Relaxed structures: WP2

The amount of Ag in WP2 was varied, by putting it in place of one W atom in cells of 36, 24 and 12 atoms. In each cell the atoms and the lattice relaxed.

WP2 (Cmc21), relaxed in HSE12s:
{"group": "Cmc2_1", "cell": {"a": 3.157, "b": 11.108, "c": 4.948}, "sites": [["P", "4a", 0, 0.2987, 0.6996], ["P", "4a", 0, 0.4305, 0.383], ["W", "4a", 0, 0.0932, 0.5003]]}

Ag substituting for W in WP2 (Cmc21), 8.33% Ag, relaxed in r2SCAN:
36
Lattice="-4.7803 5.6365 5.0245 -4.7803 -5.6257 5.0125 4.7803 5.6365 5.0245" pbc="T T T"
P -1.585 -0.774 1.944
W 0.003 1.068 2.525
P -3.187 3.368 3.516
P 0.028 3.399 3.529
P -1.652 0.777 4.425
W -3.187 -1.08 5.007
W -4.775 4.563 5.045
W -1.599 4.563 5.045
W 1.593 4.576 5.091
P -3.187 -3.388 6.011
P -4.892 2.297 5.954
P -1.482 2.297 5.954
P 1.593 2.28 6.022
P -4.851 -0.842 6.88
P -1.522 -0.842 6.88
P -3.187 4.879 6.991
P -0.009 4.863 6.969
Ag -3.187 1.287 7.447
W -6.381 1.036 7.538
W 0.008 1.036 7.538
W -1.596 6.705 7.55
W 1.593 6.694 7.537
P -6.351 3.371 8.53
P -0.022 3.371 8.53
P -3.187 3.459 8.629
P -1.621 9.036 8.554
P -7.967 0.784 9.443
P 0.059 6.413 9.45
P -4.816 0.718 9.466
P -1.557 0.718 9.466
P -3.187 6.448 9.465
W -4.779 4.602 10.061
W -1.594 4.602 10.061
P -4.774 2.251 11.013
P -1.6 2.251 11.013
P -3.187 4.852 11.972

Ag substituting for W in WP2 (Cmc21), 8.33% Ag, relaxed in PBEsol:
36
Lattice="-4.7294 5.6067 4.9823 -4.7294 -5.6028 4.978 4.7294 5.6067 4.9823" pbc="T T T"
P -1.568 -0.779 1.932
W 0.002 1.062 2.499
P -3.153 3.323 3.498
P 0.028 3.354 3.507
P -1.624 0.781 4.389
W -3.153 -1.07 4.967
W -4.727 4.547 5
W -1.579 4.547 5
W 1.576 4.559 5.041
P -4.853 2.307 5.915
P -1.453 2.307 5.915
P -3.153 -3.342 5.975
P 1.576 2.293 5.982
P -4.794 -0.842 6.838
P -1.512 -0.842 6.838
P -3.153 4.834 6.934
P -0.008 4.827 6.915
Ag -3.153 1.228 7.347
W -6.318 1.024 7.476
W 0.012 1.024 7.476
W -1.579 6.668 7.482
W 1.576 6.657 7.47
P -6.288 3.322 8.469
P -0.018 3.322 8.469
P -1.604 8.961 8.489
P -3.153 3.392 8.561
P -4.756 0.725 9.388
P -1.55 0.725 9.388
P -7.882 0.784 9.378
P -3.153 6.419 9.391
P 0.048 6.388 9.371
W -4.729 4.576 9.973
W -1.577 4.576 9.973
P -4.72 2.264 10.934
P -1.585 2.264 10.934
P -3.153 4.803 11.878

Ag substituting for W in WP2 (Cmc21), 8.33% Ag, relaxed in HSE06:
36
Lattice="-4.7478 5.6086 4.9923 -4.7478 -5.6 4.9827 4.7478 5.6086 4.9923" pbc="T T T"
P -1.572 -0.771 1.936
W 0.002 1.06 2.508
P -3.165 3.344 3.496
P 0.028 3.375 3.512
P -1.644 0.78 4.4
W -3.165 -1.072 4.973
W -4.741 4.549 5.011
W -1.589 4.549 5.011
W 1.583 4.562 5.057
P -4.856 2.301 5.917
P -1.475 2.301 5.917
P -3.165 -3.361 5.978
P 1.583 2.279 5.987
P -4.825 -0.846 6.84
P -1.506 -0.846 6.84
P -0.011 4.838 6.928
P -3.165 4.841 6.959
Ag -3.165 1.217 7.352
W -6.336 1.028 7.49
W 0.006 1.028 7.49
W -1.585 6.669 7.501
W 1.583 6.658 7.486
P -6.305 3.345 8.477
P -0.025 3.345 8.477
P -1.611 8.983 8.504
P -3.165 3.408 8.583
P -4.782 0.72 9.409
P -1.548 0.72 9.409
P -7.913 0.788 9.388
P -3.165 6.423 9.409
P 0.061 6.388 9.392
W -4.745 4.585 9.994
W -1.585 4.585 9.994
P -4.74 2.253 10.946
P -1.59 2.253 10.946
P -3.165 4.822 11.899

Ag substituting for W in WP2 (Cmc21), 8.33% Ag, relaxed in HSE12s:
36
Lattice="-4.7464 5.5962 4.9824 -4.7464 -5.5896 4.975 4.7464 5.5962 4.9824" pbc="T T T"
P -1.571 -0.769 1.932
W 0.002 1.057 2.504
P -3.164 3.34 3.49
P 0.027 3.369 3.505
P -1.64 0.777 4.391
W -3.164 -1.066 4.968
W -4.74 4.54 5.004
W -1.589 4.54 5.004
W 1.582 4.553 5.048
P -4.862 2.292 5.903
P -1.466 2.292 5.903
P -3.164 -3.357 5.968
P 1.582 2.271 5.975
P -4.826 -0.847 6.829
P -1.502 -0.847 6.829
P -3.164 4.83 6.946
P -0.011 4.827 6.915
Ag -3.164 1.206 7.325
W -6.333 1.024 7.478
W 0.004 1.024 7.478
W 1.582 6.643 7.474
W -1.584 6.653 7.486
P -6.304 3.341 8.462
P -0.025 3.341 8.462
P -1.61 8.966 8.488
P -3.164 3.401 8.564
P -4.782 0.716 9.393
P -1.546 0.716 9.393
P -7.911 0.784 9.372
P -3.164 6.407 9.39
P 0.058 6.373 9.373
W -4.743 4.574 9.977
W -1.586 4.574 9.977
P -4.738 2.243 10.926
P -1.59 2.243 10.926
P -3.164 4.812 11.877

Ag substituting for W in WP2 (Cmc21), 12.5% Ag, relaxed in r2SCAN:
24
Lattice="4.8011 5.6454 0.0031 -1.6008 5.6484 5.0347 1.6001 -5.6424 5.0277" pbc="T T T"
P 1.574 2.237 0.975
P 1.601 -0.777 1.948
P 3.212 4.853 1.956
W 3.185 1.043 2.528
W -0.007 1.054 2.53
P -0.031 3.383 3.544
P 3.195 3.371 3.532
P 1.607 -2.156 3.59
P 1.546 0.776 4.448
P 0.025 6.372 4.436
P 4.774 0.728 4.451
P 3.252 6.4 4.462
W 1.614 4.568 5.049
W 3.2 -1.051 5.064
W 4.801 4.583 5.067
W 3.186 10.215 5.104
P 4.831 2.247 6.019
P 1.737 2.294 5.969
P 3.057 7.943 5.969
P 1.697 -0.836 6.923
P 3.098 4.806 6.922
Ag -0.005 1.323 7.438
W 3.229 1.044 7.57
P 3.229 3.393 8.573

Ag substituting for W in WP2 (Cmc21), 12.5% Ag, relaxed in PBEsol:
24
Lattice="4.7505 5.613 -0.0042 -1.5832 5.6089 4.99 1.5818 -5.6152 4.9966" pbc="T T T"
P 1.552 2.257 0.975
P 1.582 -0.798 1.943
P 3.175 4.816 1.936
W -0.007 1.046 2.507
W 3.141 1.031 2.504
P -0.031 3.335 3.524
P 3.162 3.324 3.508
P 1.586 -2.205 3.574
P 4.734 0.734 4.404
P 1.537 0.777 4.411
P 0.013 6.346 4.394
P 3.21 6.371 4.42
W 3.167 -1.043 5.019
W 1.592 4.547 5
W 4.749 4.557 5.022
W 3.153 10.163 5.049
P 1.734 2.305 5.927
P 3.019 7.914 5.927
P 4.781 2.258 5.974
P 1.671 -0.84 6.883
P 3.072 4.772 6.873
Ag 0.007 1.243 7.323
W 3.196 1.034 7.509
P 3.194 3.34 8.512

Ag substituting for W in WP2 (Cmc21), 12.5% Ag, relaxed in HSE06:
24
Lattice="4.7677 5.6173 -0.0003 -1.5894 5.6172 5.0001 1.5892 -5.6175 5.0004" pbc="T T T"
P 1.563 2.242 0.972
P 3.188 4.828 1.944
P 1.591 -0.791 1.956
W -0.004 1.045 2.515
W 3.167 1.033 2.512
P 3.176 3.35 3.511
P -0.03 3.358 3.528
P 1.598 -2.192 3.58
P 4.743 0.732 4.427
P 1.54 0.778 4.42
P 0.021 6.35 4.41
P 3.23 6.377 4.43
W 3.179 -1.038 5.032
W 1.6 4.555 5.015
W 4.768 4.568 5.031
W 3.168 10.177 5.068
P 1.722 2.297 5.93
P 3.031 7.917 5.924
P 4.798 2.249 5.984
P 1.689 -0.838 6.889
P 3.073 4.77 6.879
Ag -0.011 1.233 7.317
W 3.203 1.036 7.523
P 3.208 3.368 8.525

Ag substituting for W in WP2 (Cmc21), 12.5% Ag, relaxed in HSE12s:
24
Lattice="4.7645 5.607 -0.0014 -1.5883 5.6059 4.9909 1.5884 -5.6084 4.9938" pbc="T T T"
P 1.562 2.235 0.97
P 3.186 4.82 1.939
P 1.59 -0.788 1.952
W -0.004 1.042 2.512
W 3.167 1.031 2.509
P 3.175 3.347 3.504
P -0.029 3.353 3.523
P 1.596 -2.184 3.573
P 4.738 0.729 4.421
P 1.541 0.775 4.414
P 0.024 6.336 4.403
P 3.226 6.364 4.422
W 3.176 -1.038 5.026
W 1.6 4.546 5.008
W 4.766 4.559 5.024
W 3.164 10.158 5.058
P 1.73 2.29 5.917
P 3.021 7.9 5.91
P 4.795 2.241 5.974
P 1.689 -0.839 6.88
P 3.071 4.759 6.868
Ag -0.012 1.227 7.3
W 3.2 1.032 7.512
P 3.204 3.362 8.511

Ag substituting for W in WP2 (Cmc21), 25% Ag, relaxed in r2SCAN:
12
Lattice="-1.6288 5.695 -0.08 3.2445 0.0682 -5.1103 -3.2263 0.0809 -5.0985" pbc="T T T"
Ag 0.043 1.444 -7.897
P -0.029 3.663 -6.701
P -3.226 3.485 -6.592
P -1.616 0.733 -5.679
P 1.645 0.776 -5.667
W -1.574 4.684 -5.06
W 1.564 4.727 -5.073
P -1.143 2.341 -4.29
P 1.165 2.345 -4.253
P -3.196 4.945 -3.24
P -0.08 4.869 -3.168
W 0.015 1.021 -2.425

Ag substituting for W in WP2 (Cmc21), 25% Ag, relaxed in PBEsol:
12
Lattice="-1.6072 5.6512 -0.082 3.1998 0.0696 -5.0599 -3.1868 0.0817 -5.0515" pbc="T T T"
Ag 0.035 1.417 -7.895
P -0.041 3.581 -6.598
P -3.188 3.44 -6.529
P -1.58 0.757 -5.649
P 1.604 0.785 -5.628
W -1.576 4.66 -5.007
W 1.566 4.688 -5.037
P -1.194 2.348 -4.22
P 1.221 2.355 -4.186
P -3.165 4.894 -3.182
P -0.065 4.837 -3.136
W 0.007 1.022 -2.419

Ag substituting for W in WP2 (Cmc21), 25% Ag, relaxed in HSE06:
12
Lattice="-1.6295 5.6613 -0.0858 3.2447 0.0733 -5.0668 -3.2292 0.0857 -5.0569" pbc="T T T"
Ag 0.029 1.41 -7.847
P -0.022 3.633 -6.645
P -3.223 3.471 -6.53
P -1.62 0.736 -5.628
P 1.645 0.785 -5.629
W -1.569 4.675 -5.022
W 1.555 4.717 -5.03
P -1.124 2.346 -4.261
P 1.14 2.352 -4.233
P -3.195 4.911 -3.215
P -0.082 4.842 -3.139
W 0.016 1.013 -2.405

Ag substituting for W in WP2 (Cmc21), 25% Ag, relaxed in HSE12s:
12
Lattice="-1.6264 5.6573 -0.0834 3.2381 0.071 -5.0607 -3.2238 0.0834 -5.0516" pbc="T T T"
Ag 0.029 1.411 -7.837
P -0.025 3.634 -6.63
P -3.221 3.467 -6.526
P -1.617 0.733 -5.624
P 1.645 0.776 -5.615
W -1.574 4.668 -5.013
W 1.56 4.709 -5.02
P -1.118 2.34 -4.262
P 1.134 2.345 -4.231
P -3.189 4.909 -3.205
P -0.082 4.835 -3.136
W 0.015 1.01 -2.402
